Tetragonal Zr3Mn2Zn from first principles

The starting structure is a calculated one from the Alexandria database (agm002345263).

How was it computed?
The geometry is from PBEsol (Quantum ESPRESSO, 45 Ry cutoff) under symmetry constraints. Single-point runs followed with r2SCAN+SOC (VASP) and r2SCAN (VASP). Values from the machine-learned potential SevenNet-l3i5 follow a separate relaxation.

Computing times, on virtual CPUs of a shared Intel Xeon server
Method | k-points | One run
PBEsol (Quantum ESPRESSO) | 12×12×4 | 93 s on 8 CPUs
r2SCAN (VASP) | 12×12×4 | not given
r2SCAN+SOC (VASP) | 12×12×4 | not given
r2SCAN-L (VASP) | 12×12×4 | not given
MS1 (VASP) | 12×12×4 | not given
SevenNet-l3i5 | n/a | under 1 s on 1 CPU
PBEsol+DMFT (w2dynamics) | 12×12×4 | not given
One run is the wall time to compute the 6-atom cell from scratch, at fixed geometry with those k-points, plus any analysis of its bands, orbitals and charges, which differs between methods. DMFT's k-points and times are for primitive cells, which can have fewer atoms, and one run covers its bands and all the iterations of its loop.

The properties listed below are for a state with no moment on Mn. The formation energy's elemental references include antiferromagnetic fcc Mn. The density of states is a broadened average over interpolated bands, and can be 20% or more from the value at the Fermi level itself.

Where are the atoms?
{"space_group": "P4/mmm (No. 123)", "abc_angstrom": [3.182, 3.182, 9.708], "angles": [90, 90, 90], "sites": [["Mn", "2h", 0.5, 0.5, 0.1661], ["Zn", "1d", 0.5, 0.5, 0.5], ["Zr", "1a", 0, 0, 0], ["Zr", "2g", 0, 0, 0.317]]}

What does the calculation predict?
Formation energy (eV/atom): PBEsol gives −0.142, SevenNet-l3i5 gives −0.155
Volume per atom (Å³): PBEsol gives 16.38, SevenNet-l3i5 gives 17.53
Density of states at E_F (states/eV per atom): PBEsol gives 1.06, r2SCAN+SOC gives 0.81, r2SCAN gives 0.80
Highest phonon at Γ (cm⁻¹): SevenNet-l3i5 gives 233

It has no band gap in PBEsol, and the states at the Fermi level are mainly Mn d and Zr d. Dynamical mean-field theory (PBEsol+DMFT in w2dynamics; U = 6 eV and J = 0.76 eV on Mn d) describes the paramagnet at 600 K. Such results depend on U and J. The paramagnet is a Fermi liquid. It has a mass enhancement of 1.4 and no large unscreened d moment.

What is known of its stability?
At 0 K, PBEsol in the program VASP finds no imaginary vibration at the zone centre, though SevenNet-l3i5 finds almost no stiffness against one strain.